Computed properties of BeHgCdS3 (Imm2)

This crystal was built from BeHgZnS3 (Imm2; itself made from ZnS by substitution) by replacing Zn by Cd.

The geometry is from r2SCAN (VASP, 500 eV cutoff) under symmetry constraints. Single-point runs followed with the hybrid HSE06 (VASP). Values from PBEsol (VASP) follow a separate relaxation.

Computing times, on virtual CPUs of a shared Intel Xeon server
Method | k-points | One run
r2SCAN (VASP) | 10×10×10 | 3.4 min on 6 CPUs
PBEsol (VASP) | 10×10×10 | 3.6 min on 1 CPU
rSCAN (VASP) | 10×10×10 | 3.9 min on 6 CPUs
MGGAC (VASP) | 10×10×10 | 2.7 min on 6 CPUs
HSE06 (VASP) | 10×10×10 | 65 min on 16 CPUs
One run is the wall time to compute the 6-atom cell from scratch, at fixed geometry with those k-points, plus any analysis of its bands, orbitals and charges, which differs between methods. HSE06 (VASP) takes its exact exchange from every second k-point along each axis.

Spin-orbit coupling is left out of the properties listed below, though the crystal holds Hg. The formation energy's elemental references include the S8 molecule. Optical values are for the mean permittivity over polarisations, from direct transitions, broadened by 0.1 eV or more, and lack excitons, local fields and phonons. They have a k-mesh of their own (16×16×16), which can leave them a few per cent off. For HSE06 they come from the transitions of r2SCAN, all moved by the difference between the direct gaps, which can jump by a few tenths of an eV where that gap changes its k-point or its bands. The onset of absorption is not the band gap. In tests on known crystals, it was typically 23% too low in PBEsol and 8% too low in r2SCAN, but 9% too high with the hybrid HSE06. In tests on transparent crystals, the index at 589 nm was typically 11% too high in PBEsol and 6% too high in r2SCAN, and 3 or 4% off with the hybrid HSE06.

data_BeHgCdS3
_symmetry_space_group_name_H-M 'Imm2'
_symmetry_Int_Tables_number 44
_cell_length_a 3.832
_cell_length_b 3.846
_cell_length_c 17.476
_cell_angle_alpha 90
_cell_angle_beta 90
_cell_angle_gamma 90
loop_
_atom_site_label
_atom_site_fract_x
_atom_site_fract_y
_atom_site_fract_z
Be1 0 0 0.9996
S1 0 0.5 0.2516
S2 0.5 0 0.4386
S3 0.5 0 0.0602
Cd1 0 0 0.3442
Hg1 0 0 0.6557

Be has 4 S at 2.19 to 2.20 Å; Cd has 4 S at 2.51 to 2.53 Å; Hg has 4 S at 2.55 Å.

At 0 K, the machine-learned potential MACE-MPA-0 finds no imaginary vibration in a supercell of 24 atoms.

Property | r2SCAN | HSE06 | PBEsol
Band gap (eV) | 1.33 | 1.94 | 0.92
Formation energy (eV/atom) | −0.650 | n/a | −0.549
Volume per atom (Å³) | 21.46 | n/a | 20.96
Onset of strong absorption (10 per μm), in eV | 2.62 | 3.15 | 2.29
Reflectance at 589 nm (%) | 22.5 | 21.4 | 26.5
Refractive index at 589 nm | 2.79 | 2.71 | 3.09

In r2SCAN the gap is direct; the valence edge is mainly S p; the conduction edge is mainly S s and Hg s.